Computed properties of HfPtS3Se (Pm)

The starting structure is that of HfS2 (P-3m1), with 1/2 of the Hf replaced by Pt and 1/4 of the S replaced by Se in one ordered arrangement.

The geometry is from HSE06+D3 (VASP, 450 eV cutoff) under symmetry constraints. Values from r2SCAN+D3(BJ) (our DFT code) and the machine-learned potential PET-OMAD-S+D3(BJ) follow a separate relaxation.

Computing times, on virtual CPUs of a shared AMD EPYC server
Method | k-points | One run
HSE06+D3 (VASP) | 3×4×3 | not given
r2SCAN+D3(BJ) (our DFT code) | 4×7×4 | 73 s on 1 CPU
MS-PBEl (VASP) | 4×7×4 | not given
GLLB-SC (GPAW) | 4×7×4 | not given
HSE03 (VASP) | 3×4×3 | not given
PET-OMAD-S+D3(BJ) | n/a | under 1 s on 1 CPU
One run is the wall time to compute the 6-atom cell from scratch, at fixed geometry with those k-points, plus any analysis of its bands, orbitals and charges, which differs between methods. Semilocal runs correct the energies, forces and stresses of HSE06+D3 (VASP) and HSE03 (VASP) for a coarse k-mesh, and a single run's time leaves them out.

Spin-orbit coupling is left out of the properties listed below, though the crystal holds Pt. The formation energy's elemental references include the S8 molecule. HSE06+D3 (VASP): In tests on layered crystals, this functional mostly had a layer's own lattice within 1%, but put the layers 2 to 3% too far apart. The HSE06+D3 k-mesh is coarse, which can put its gap about 0.05 eV off.

data_HfPtS3Se
_symmetry_space_group_name_H-M 'Pm'
_symmetry_Int_Tables_number 6
_cell_length_a 5.981
_cell_length_b 3.603
_cell_length_c 6.018
_cell_angle_alpha 90
_cell_angle_beta 93.12
_cell_angle_gamma 90
loop_
_atom_site_label
_atom_site_fract_x
_atom_site_fract_y
_atom_site_fract_z
S1 0.3064 0.5 0.78
S2 0.8435 0 0.7493
S3 0.6809 0.5 0.2505
Se1 0.152 0 0.231
Hf1 0.5349 0 0.9947
Pt1 0.9823 0.5 0.9945

Property | HSE06+D3 | r2SCAN+D3(BJ) | PET-OMAD-S+D3(BJ)
Band gap (eV) | 1.53 | 0.94 | n/a
Formation energy (eV/atom) | n/a | −1.085 | −0.986
Volume per atom (Å³) | 21.58 | 21.33 | 18.98
Bulk modulus (GPa) | n/a | n/a | 54
Harmonic-mean electron mass (m_e) | 0.442 | 0.458 | n/a

In HSE06+D3 the gap is indirect; the valence edge is mainly S p and Se p. Local-orbital LDA in the program SIESTA disagrees on the band gap, giving 0.36 eV.

At 0 K, rVV10 in our DFT code finds no imaginary vibration at the zone centre.